Crystal record: Hf5FeS6 (P-31m)

This crystal was derived from TiS (P63/mmc) by replacing Ti by Hf, then replacing 16.7% of the Hf by Fe in an ordered pattern.

The geometry is from r2SCAN (our DFT code, 500 eV cutoff) under symmetry constraints. Values from the hybrid HSE06 (our DFT code) and PBEsol (our DFT code) follow a separate relaxation.

Computing times, on virtual CPUs of a shared AMD EPYC server
Method | k-points | One run
r2SCAN (our DFT code) | 7×7×5 | 2.5 min on 1 CPU
PBEsol (our DFT code) | 7×7×5 | 72 s on 1 CPU
rSCAN (VASP) | 7×7×5 | not given
HSE06 (our DFT code) | 7×7×5 | 88 s on 16 CPUs
PBEsol+DMFT (w2dynamics) | 6×6×6 | not given
One run is the wall time to compute the 12-atom cell from scratch, at fixed geometry with those k-points, plus any analysis of its bands, orbitals and charges, which differs between methods. DMFT's k-points and times are for primitive cells, which can have fewer atoms, and one run covers its bands and all the iterations of its loop.

A machine-learned potential finds that this structure, once disturbed, distorts and gains at least 10 meV per atom. r2SCAN tends to overstate a metal's moments. The formation energy's elemental references include the S8 molecule. HSE06 tends to make a metal's bands too wide and its moments too large, so a GGA is often nearer to measurement. Bulk Hf5FeS6 was computed with parallel spins. At its relaxed geometry under PBEsol, the lower of two antiparallel starts ends about 40 meV per magnetic atom lower, so the moment, gap and stability given are not the ground state's.

The crystal is trigonal (P-31m). Its primitive cell in fractional coordinates:
a, b, c = 5.806, 5.806, 6.88 Å; α, β, γ = 90°, 90°, 120°
S 0.3306 0 0.2471
S 0.6694 0.6694 0.2471
S 0 0.3306 0.2471
S 0 0.6694 0.7529
S 0.3306 0.3306 0.7529
S 0.6694 0 0.7529
Fe 0 0 0
Hf 0.3333 0.6667 0
Hf 0.6667 0.3333 0
Hf 0 0 0.5
Hf 0.3333 0.6667 0.5
Hf 0.6667 0.3333 0.5

Property | r2SCAN | HSE06 | PBEsol
Formation energy (eV/atom) | −1.351 | −1.329 | −1.323
Spin moment per atom (μB) | 0.35 | 0.35 | 0.30
Volume per atom (Å³) | 16.74 | 16.70 | 16.16
Bulk modulus (GPa) | n/a | n/a | 151

It has no band gap in r2SCAN, and the states at the Fermi level are mainly Hf d. It has none in HSE06 either. Dynamical mean-field theory (PBEsol+DMFT in w2dynamics; U = 6.6 eV and J = 0.82 eV on Fe d; a static U of 3 eV on S p) describes the paramagnet at 600 K. Such results depend on U and J, and some true Mott insulators stay metals. The paramagnet is a bad metal, in which d electrons of Fe scatter too strongly to form quasiparticles, so it has no mass enhancement. It has unscreened d moments of up to 2.6 μB.

At 0 K, r2SCAN finds no imaginary vibration at the zone centre, though the machine-learned potential PET-OMat-S finds it unstable, with imaginary vibration at the zone centre (down to 56i cm⁻¹).